Crystal record: MgHgPBr (R3m)

This crystal was built from MgHgAsBr (R3m; itself made from HgS by substitution) by replacing As by P.

How was it computed?
Structure relaxed by PBEsol in the program GPAW. Relaxed separately: the machine-learned potential PET-OMat-S.

Computing times, on virtual CPUs of a shared server
Method | k-points | One run
PBEsol (GPAW) | 8×8×8 | 2.4 min on 2 CPUs
PET-OMat-S | n/a | under 1 s on 1 CPU
One run is the wall time to compute the 4-atom cell from scratch, at fixed geometry with those k-points, plus any analysis of its bands, orbitals and charges, which differs between methods.

A machine-learned potential finds that this structure, once disturbed, distorts and gains at least 15 meV per atom. The formation energy's elemental references include the Br2 molecule and orthorhombic P.

Where are the atoms?
data_MgHgPBr
_symmetry_space_group_name_H-M 'R3m'
_symmetry_Int_Tables_number 160
_cell_length_a 4.306
_cell_length_b 4.306
_cell_length_c 21.087
_cell_angle_alpha 90
_cell_angle_beta 90
_cell_angle_gamma 120
loop_
_atom_site_label
_atom_site_fract_x
_atom_site_fract_y
_atom_site_fract_z
Mg1 0 0 0.4827
P1 0 0 0.1341
Br1 0 0 0.6123
Hg1 0 0 0.0209

Mg has 1 Br at 2.73 and 3 P at 2.51 Å; Hg has 3 Br at 2.95 and 1 P at 2.39 Å.

What does the calculation predict?
Method | Formation energy (eV/atom) | Volume per atom (Å³)
PBEsol | −0.446 | 28.21
PET-OMat-S | −0.478 | 29.65

It has no band gap in PBEsol. mBJ in the program VASP has no result, as it failed a test of convergence.

What is known of its stability?
At 0 K, PET-OMat-S finds a vibration that is very soft or unstable.